Crystal record: InCuPtSn (F-43m)

This crystal was modelled from AgCuNiSn (F-43m; itself made from Ni2CuSn by substitution) by replacing Ni by Pt, then replacing Ag by In.

The geometry is from PBE (VASP, 500 eV cutoff) under symmetry constraints. Values from the machine-learned potential SevenNet-l3i5 follow a separate relaxation.

Computing times, on virtual CPUs of a shared server
Method | k-points | One run
PBE (VASP) | 10×10×10 | 80 s on 1 CPU
rSCAN (VASP) | 10×10×10 | 7.6 min on 1 CPU
SevenNet-l3i5 | n/a | under 1 s on 1 CPU
One run is the wall time to compute the 4-atom cell from scratch, at fixed geometry with those k-points, plus any analysis of its bands, orbitals and charges, which differs between methods.

A machine-learned potential finds that this structure, once disturbed, distorts and gains at least 291 meV per atom. The density of states is a broadened average over interpolated bands, and can be 20% or more from the value at the Fermi level itself. The Fermi velocity is from interpolated bands, which at times puts it 10 to 20% too low.

Method | Formation energy (eV/atom) | Volume per atom (Å³) | Density of states at E_F (states/eV per atom) | Mean Fermi velocity (10⁵ m/s)
PBE | 0.095 | 19.14 | 0.49 | 7.5
SevenNet-l3i5 | 0.034 | 18.42 | n/a | n/a

It has no band gap in PBE.

At 0 K, SevenNet-l3i5 finds it unstable against strain. In PBE it is unstable against its elements.

Cubic, F-43m (No. 216), with a = 6.740 Å
Pt 4d (1/4, 1/4, 3/4)
Cu 4a (0, 0, 0)
In 4c (1/4, 1/4, 1/4)
Sn 4b (0, 0, 1/2)